Gd2Ru3Tl9 (Cmcm)

The starting structure is that of Nd2Ru3Ga9 (Cmcm), with Nd replaced by Gd, and Ga replaced by Tl.

Method
VASP relaxed the atoms and the lattice in PBE+U, with PBE PAW potentials (Ru_pv, Gd, Tl_d), a 520 eV cutoff, Gaussian smearing of 0.1 eV, U = 6 eV on Gd f and 4×4×3 k-points along the computed cell's own vectors. The spins are collinear and spin–orbit coupling is left out, so no moment has an orbital part. An atom's moment is the part within a sphere round it, so the atoms' moments needn't add up to the cell's. In a test, a search of spin orders like the one below ended with antiparallel spins for three in four known antiferromagnets, and with parallel ones for seven in eight ferromagnets.

Computing times, on virtual CPUs of a shared Intel Xeon server
Method | k-points | Work | Runs | Total CPU time
PBE+U (VASP) | 4×4×3 | 1 cell of 28 atoms, relaxed | 7 | 35 h
A total includes any relaxation, mostly from another method's geometry, and further runs for band edges, spin states, other properties or references, whose cells and meshes can differ.

The PBE+U formation energy is against the pure elements, each relaxed by the same method, and has no fitted corrections. In a test on known compounds, such values lay typically 0.05 eV per atom from measured enthalpies, and over 0.18 in one case of ten.

Structure
The crystal is orthorhombic (Cmcm). Its 28-atom cell in POSCAR format:
Gd2Ru3Tl9
1.0
7.3337 -4.2389 0
7.3337 4.2389 0
0 0 10.6302
Ru Gd Tl
6 4 18
Direct
0.6697 0.6697 0
0.3303 0.3303 0
0.3303 0.3303 0.5
0.6697 0.6697 0.5
0 0 0
0 0 0.5
0.3336 0.9978 0.25
0.6664 0.0022 0.75
0.0022 0.6664 0.25
0.9978 0.3336 0.75
0.9279 0.0721 0.25
0.0721 0.9279 0.75
0.666 0.9927 0.081
0.334 0.0073 0.919
0.334 0.0073 0.581
0.0073 0.334 0.419
0.666 0.9927 0.419
0.9927 0.666 0.581
0.9927 0.666 0.919
0.0073 0.334 0.081
0.6726 0.3274 0.5653
0.3274 0.6726 0.4347
0.3274 0.6726 0.0653
0.6726 0.3274 0.9347
0.4063 0.337 0.25
0.5937 0.663 0.75
0.663 0.5937 0.25
0.337 0.4063 0.75

Spin moments in μB, in the same order of atoms:
PBE+U: 0.02 −0.02 −0.02 0.02 0.00 0.00 6.98 −6.98 −6.98 6.98 0.00 0.00 0.00 0.00 0.00 0.00 0.00 0.00 0.00 0.00 0.00 0.00 0.00 0.00 0.00 0.00 0.00 0.00

Results
Property | Method and value
Net spin moment of the 28-atom cell | PBE+U gives 0.00 μB
Formation energy | PBE+U gives 0.174 eV/atom
Volume | PBE+U gives 23.60 Å³ per atom

In PBE+U the state given has antiparallel spins that cancel, and no gap or one of under 0.1 eV. Its spins started with sizes of 7 μB on Gd. The crystal was first relaxed from a start with parallel spins, and two other patterns of signs were then tried at that geometry. The lower lay 8 meV per atom of Gd below the first state, so it was relaxed in its turn and is the one given. The first had parallel spins, with a net moment of 28.45 μB for this cell. So small a difference leaves the true order open. The relaxation kept the symmetry of the atoms and their starting spins. Any distortions of under 0.02 Å were then averaged out.

As the formation energy is positive, the crystal is unstable against its elements in this method.